Relaxed structures: PtCu3

A uniaxial stress strained PtCu3 along [110]. Positive strain is tensile. The atoms and the rest of the lattice relaxed, so that the only stress is the imposed one.

PtCu3 (Pm-3m), +1% uniaxial strain along [110], relaxed in r2SCAN (our DFT code):
{"group": "Cmmm", "cell": {"a": 5.212, "b": 5.261, "c": 3.656}, "sites": [["Cu", "2b", 0, 0.5, 0], ["Cu", "4f", 0.25, 0.25, 0.5], ["Pt", "2a", 0, 0, 0]]}

PtCu3 (Pm-3m), +1% uniaxial strain along [110], relaxed in PBEsol (our DFT code):
{"group": "Cmmm", "cell": {"a": 5.19, "b": 5.237, "c": 3.638}, "sites": [["Cu", "2b", 0, 0.5, 0], ["Cu", "4f", 0.25, 0.25, 0.5], ["Pt", "2a", 0, 0, 0]]}

PtCu3 (Pm-3m), +1% uniaxial strain along [110], relaxed in HSE06 (our DFT code):
{"group": "Cmmm", "cell": {"a": 5.254, "b": 5.302, "c": 3.684}, "sites": [["Cu", "2b", 0, 0.5, 0], ["Cu", "4f", 0.25, 0.25, 0.5], ["Pt", "2a", 0, 0, 0]]}

PtCu3 (Pm-3m), +1% uniaxial strain along [110], relaxed in BLYP (SIESTA):
{"group": "Cmmm", "cell": {"a": 5.362, "b": 5.415, "c": 3.757}, "sites": [["Cu", "2b", 0, 0.5, 0], ["Cu", "4f", 0.25, 0.25, 0.5], ["Pt", "2a", 0, 0, 0]]}

PtCu3 (Pm-3m), +2% uniaxial strain along [110], relaxed in r2SCAN (our DFT code):
{"group": "Cmmm", "cell": {"a": 5.216, "b": 5.314, "c": 3.628}, "sites": [["Cu", "2b", 0, 0.5, 0], ["Cu", "4f", 0.25, 0.25, 0.5], ["Pt", "2a", 0, 0, 0]]}

PtCu3 (Pm-3m), +2% uniaxial strain along [110], relaxed in PBEsol (our DFT code):
{"group": "Cmmm", "cell": {"a": 5.195, "b": 5.289, "c": 3.608}, "sites": [["Cu", "2b", 0, 0.5, 0], ["Cu", "4f", 0.25, 0.25, 0.5], ["Pt", "2a", 0, 0, 0]]}

PtCu3 (Pm-3m), +2% uniaxial strain along [110], relaxed in HSE06 (our DFT code):
{"group": "Cmmm", "cell": {"a": 5.264, "b": 5.355, "c": 3.652}, "sites": [["Cu", "2b", 0, 0.5, 0], ["Cu", "4f", 0.25, 0.25, 0.5], ["Pt", "2a", 0, 0, 0]]}

PtCu3 (Pm-3m), +2% uniaxial strain along [110], relaxed in BLYP (SIESTA):
{"group": "Cmmm", "cell": {"a": 5.356, "b": 5.468, "c": 3.736}, "sites": [["Cu", "2b", 0, 0.5, 0], ["Cu", "4f", 0.25, 0.25, 0.5], ["Pt", "2a", 0, 0, 0]]}

PtCu3 (Pm-3m), +3% uniaxial strain along [110], relaxed in PBEsol (our DFT code):
{"group": "Cmmm", "cell": {"a": 5.2, "b": 5.341, "c": 3.579}, "sites": [["Cu", "2b", 0, 0.5, 0], ["Cu", "4f", 0.25, 0.25, 0.5], ["Pt", "2a", 0, 0, 0]]}

PtCu3 (Pm-3m), +3% uniaxial strain along [110], relaxed in BLYP (SIESTA):
{"group": "Cmmm", "cell": {"a": 5.367, "b": 5.522, "c": 3.703}, "sites": [["Cu", "2b", 0, 0.5, 0], ["Cu", "4f", 0.25, 0.25, 0.5], ["Pt", "2a", 0, 0, 0]]}

PtCu3 (Pm-3m), +3% uniaxial strain along [110], other dimensions held, relaxed in PBEsol (our DFT code):
{"group": "Cmmm", "cell": {"a": 5.185, "b": 5.341, "c": 3.666}, "sites": [["Cu", "2b", 0, 0.5, 0], ["Cu", "4f", 0.25, 0.25, 0.5], ["Pt", "2a", 0, 0, 0]]}

PtCu3 (Pm-3m), +3% uniaxial strain along [110], other dimensions held, relaxed in BLYP (SIESTA):
{"group": "Cmmm", "cell": {"a": 5.361, "b": 5.522, "c": 3.791}, "sites": [["Cu", "2b", 0, 0.5, 0], ["Cu", "4f", 0.25, 0.25, 0.5], ["Pt", "2a", 0, 0, 0]]}
